Crystal record: Ge8H19AlCl2N2 (P21)

Ge8H19AlCl2N2 was derived from C8H19AlCl2N2 (P21) by replacing C by Ge.

How was it computed?
We optimised the atoms and lattice with plane-wave HSE06+D3 in VASP, keeping the symmetry. For comparison we relaxed it with r2SCAN+D3(BJ) (our DFT code).

Computing times, on virtual CPUs of a shared AMD EPYC server
Method | k-points | One run
HSE06+D3 (VASP) | 2×2×2 | not given
r2SCAN+D3(BJ) (our DFT code) | 3×2×2 | 74 s on 4 CPUs
mBJ (VASP) | 3×2×2 | not given
DD-RSH-CAM+SOC (our DFT code) | 2×1×1 | 3 min on 12 CPUs
One run is the wall time to compute the 64-atom cell from scratch, at fixed geometry with those k-points, plus any analysis of its bands, orbitals and charges, which differs between methods. One run of DD-RSH-CAM+SOC (our DFT code) leaves out the run for its permittivity. Semilocal runs correct the energies, forces and stresses of HSE06+D3 (VASP) for a coarse k-mesh, and a single run's time leaves them out.

An atom moved by 2.1 Å as the cell relaxed, so its bonds may not be those that it was built with. HSE06+D3 (VASP): In tests on layered crystals, this functional mostly had a layer's own lattice within 1%, but put the layers 2 to 3% too far apart. The HSE06+D3 k-mesh is coarse, which can put its gap about 0.05 eV off.

Where are the atoms?
The crystal is monoclinic (P21). Its primitive cell in POSCAR format:
Ge8H19AlCl2N2
1.0
8.9469 0 -0.0232
0 10.7401 0
-3.8721 0 10.7403
H Ge N Al Cl
38 16 4 2 4
Direct
0.3893 0.7866 0.7389
0.6107 0.2866 0.2611
0.3207 0.6246 0.8693
0.6793 0.1246 0.1307
0.4088 0.5161 0.3688
0.5912 0.0161 0.6312
0.141 0.4116 0.3069
0.859 0.9116 0.6931
0.3866 0.2773 0.3715
0.6134 0.7773 0.6285
0.032 0.5047 0.5602
0.968 0.0047 0.4398
0.1776 0.6282 0.4478
0.8224 0.1282 0.5522
0.2891 0.1484 0.5662
0.7109 0.6484 0.4338
0.0405 0.2745 0.4714
0.9595 0.7745 0.5286
0.1764 0.2814 0.703
0.8236 0.7814 0.297
0.6659 0.9097 0.8474
0.3341 0.4097 0.1526
0.9228 0.8479 0.0024
0.0772 0.3479 0.9976
0.6768 0.846 0.0577
0.3232 0.346 0.9423
0.0024 0.4588 0.7927
0.9976 0.9588 0.2073
0.1098 0.6131 0.9641
0.8902 0.1131 0.0359
0.9717 0.6844 0.748
0.0283 0.1844 0.252
0.5975 0.4931 0.1087
0.4025 0.9931 0.8913
0.8808 0.5546 0.1944
0.1192 0.0546 0.8056
0.8068 0.3532 0.084
0.1932 0.8532 0.916
0.371 0.6468 0.7557
0.629 0.1468 0.2443
0.3171 0.403 0.3857
0.6829 0.903 0.6143
0.7325 0.6005 0.895
0.2675 0.1005 0.105
0.1944 0.555 0.5665
0.8056 0.055 0.4335
0.1998 0.2648 0.5784
0.8002 0.7648 0.4216
0.7447 0.8192 0.9544
0.2553 0.3192 0.0456
0.9731 0.5838 0.8436
0.0269 0.0838 0.1564
0.7557 0.4885 0.0856
0.2443 0.9885 0.9144
0.3162 0.4077 0.555
0.6838 0.9077 0.445
0.5503 0.5602 0.7638
0.4497 0.0602 0.2362
0.5306 0.4156 0.678
0.4694 0.9156 0.322
0.5618 0.2536 0.7948
0.4382 0.7536 0.2052
0.6925 0.3999 0.5758
0.3075 0.8999 0.4242

What does the calculation predict?
Property | HSE06+D3 | r2SCAN+D3(BJ)
Band gap (eV) | 4.10 | 3.34
Formation energy (eV/atom) | n/a | −0.096
Volume per atom (Å³) | 16.11 | 15.44
Harmonic-mean electron mass (m_e) | 1.609 | n/a

In HSE06+D3 the gap is nearly direct; the valence edge is mainly N p and Ge p. mBJ in the program VASP disagrees on the harmonic-mean electron mass, giving 2.432 m_e. The hybrid DD-RSH-CAM+SOC in our DFT code disagrees on the band gap, giving 5.75 eV. The machine-learned potential SevenNet-l3i5+D3(BJ) has no result, as it relaxes the crystal to another structure.

What is known of its stability?
At 0 K, rVV10 in our DFT code finds no imaginary vibration at the zone centre.